Relaxed structures: Ti3Ta2Si3

The amount of Sc in Ti3Ta2Si3 was varied, by putting it in place of one Ta atom (15-fold site) in cells of 32 and 16 atoms. In each cell the atoms and the lattice relaxed.

Sc substituting for Ta (15-fold site) in Ti3Ta2Si3 (Ama2), 12.5% Sc, relaxed in r2SCAN:
32
Lattice="0 7.5257 0.0496 5.1837 -3.8056 -6.5034 -5.1837 -3.8056 -6.5034" pbc="T T T"
Ta 1.328 -6.623 -11.336
Ta 0.006 -3.823 -10.821
Si -1.296 -6.106 -10.441
Si 1.338 -1.539 -10.41
Si -1.296 -2.341 -8.985
Si 1.297 2.218 -8.957
Ti -2.599 -0.059 -8.651
Ti 0.007 -0.059 -8.651
Ti 2.594 -0.071 -8.651
Ti -3.903 -2.895 -8.091
Ti 1.311 -2.895 -8.091
Ti -1.296 2.752 -8.092
Ti -1.296 -1.916 -6.462
Ti 3.888 -1.883 -6.503
Si -3.88 -0.857 -6.523
Si 1.288 -0.857 -6.523
Si -1.296 0.752 -6.519
Si 3.888 0.757 -6.526
Ti -3.862 1.803 -6.45
Ti 1.27 1.803 -6.45
Ta -1.296 2.798 -4.878
Sc 3.888 2.832 -4.931
Ta 1.264 -2.818 -4.833
Ta -2.586 -0.034 -4.313
Ta -0.006 -0.034 -4.313
Ta 2.586 -0.018 -4.317
Si 1.254 2.267 -3.907
Si -1.296 5.196 -3.882
Si -1.296 1.479 -2.514
Si 1.295 6.023 -2.454
Ti -0.002 3.735 -2.147
Ti -1.296 -0.958 -1.691

Sc substituting for Ta (15-fold site) in Ti3Ta2Si3 (Ama2), 12.5% Sc, relaxed in PBEsol:
32
Lattice="0 7.4911 0.0456 5.1523 -3.785 -6.4631 -5.1523 -3.785 -6.4631" pbc="T T T"
Ta 0.005 -3.801 -10.755
Si -1.288 -6.074 -10.372
Si 1.325 -1.527 -10.342
Si -1.288 -2.321 -8.932
Si 1.287 2.209 -8.904
Ti -2.583 -0.054 -8.602
Ti 0.006 -0.054 -8.602
Ti 2.579 -0.065 -8.601
Ti -3.877 -2.883 -8.037
Ti 1.301 -2.883 -8.037
Ti -1.288 2.75 -8.04
Ti 3.864 -1.871 -6.459
Si -3.858 -0.846 -6.49
Si 1.282 -0.846 -6.49
Si -1.288 0.749 -6.486
Si 3.864 0.755 -6.492
Ti -1.288 -1.903 -6.421
Ti -3.837 1.8 -6.41
Ti 1.261 1.8 -6.41
Ta -1.288 2.786 -4.852
Sc 3.864 2.824 -4.91
Ta -3.834 -2.806 -4.812
Ta 1.258 -2.806 -4.812
Ta -2.571 -0.031 -4.288
Ta -0.005 -0.031 -4.288
Ta 2.572 -0.016 -4.292
Si 1.251 2.258 -3.879
Si -1.288 5.173 -3.86
Si -1.288 1.474 -2.496
Si 1.289 5.993 -2.441
Ti -0.002 3.72 -2.138
Ti -1.288 -0.949 -1.675

Sc substituting for Ta (15-fold site) in Ti3Ta2Si3 (Ama2), 25% Sc, relaxed in r2SCAN:
16
Lattice="5.2084 0 0 0 3.8424 6.5217 0 -3.7184 6.4499" pbc="T T T"
Si 1.302 -1.452 2.545
Si 3.906 1.506 2.572
Si 3.906 -2.253 3.96
Si 1.302 2.332 4.018
Ti 0.004 0.029 4.313
Ti 2.601 0.029 4.313
Si 1.302 -0.759 6.442
Si 3.906 0.857 6.442
Ti 3.906 -1.781 6.474
Ti 1.302 1.896 6.525
Sc 3.906 2.951 8.038
Ta 1.302 -2.706 8.144
Ta 2.605 0.087 8.657
Ta 5.208 0.087 8.657
Ti 3.906 -0.86 11.275
Ti 1.302 1.03 11.397

Sc substituting for Ta (15-fold site) in Ti3Ta2Si3 (Ama2), 25% Sc, relaxed in PBEsol:
16
Lattice="5.1756 0 0 0 3.8193 6.4818 0 -3.7021 6.414" pbc="T T T"
Si 1.294 -1.448 2.538
Si 3.882 1.495 2.559
Si 3.882 -2.239 3.937
Si 1.294 2.314 3.995
Ti 0.003 0.028 4.287
Ti 2.585 0.028 4.287
Ti 3.882 -1.777 6.44
Si 1.294 -0.754 6.399
Si 3.882 0.846 6.399
Ti 1.294 1.888 6.489
Sc 3.882 2.933 7.985
Ta 1.294 -2.699 8.09
Ta 2.589 0.082 8.606
Ta 5.175 0.082 8.606
Ti 3.882 -0.856 11.214
Ti 1.294 1.014 11.335
